Computed properties of InSb3Se2Te4 (Cm)

This crystal was modelled from BiSb3Se2Te4 (Cm; itself made from Sb2Te3 by substitution) by replacing Bi by In.

PBEsol: plane-wave DFT (VASP), gave the structure
PET-MAD-S 1.6: machine-learned potential, relaxed for itself

Computing times, on virtual CPUs of a shared server
Method | k-points | One run
PBEsol (VASP) | 6×3×6 | 4.9 min on 1 CPU
r2SCAN (VASP) | 6×3×6 | 5.7 min on 2 CPUs
PET-MAD-S 1.6 | n/a | under 1 s on 1 CPU
One run is the wall time to compute the 10-atom cell from scratch, at fixed geometry with those k-points, plus any analysis of its bands, orbitals and charges, which differs between methods.

Method | Formation energy (eV/atom) | Volume per atom (Å³) | Bulk modulus (GPa)
PBEsol | −0.199 | 29.69 | n/a
PET-MAD-S 1.6 | −0.271 | 31.82 | 24

It has no band gap in PBEsol.

At 0 K, PET-MAD-S 1.6 finds no imaginary vibration in a supercell of 80 atoms.

data_InSb3Se2Te4
_symmetry_space_group_name_H-M 'Cm'
_symmetry_Int_Tables_number 8
_cell_length_a 19.831
_cell_length_b 4.178
_cell_length_c 7.257
_cell_angle_alpha 90
_cell_angle_beta 99.02
_cell_angle_gamma 90
loop_
_atom_site_label
_atom_site_fract_x
_atom_site_fract_y
_atom_site_fract_z
Se1 0.1729 0 0.371
Se2 0.9966 0 0.0145
Sb1 0.9071 0 0.2968
Sb2 0.5905 0 0.1913
Sb3 0.4037 0 0.8124
Te1 0.316 0 0.1118
Te2 0.68 0 0.9
Te3 0.8171 0 0.6029
Te4 0.5065 0 0.5289
In1 0.1096 0 0.6704

In has 1 Se at 2.67 and 4 Te at 2.89 to 2.99 Å.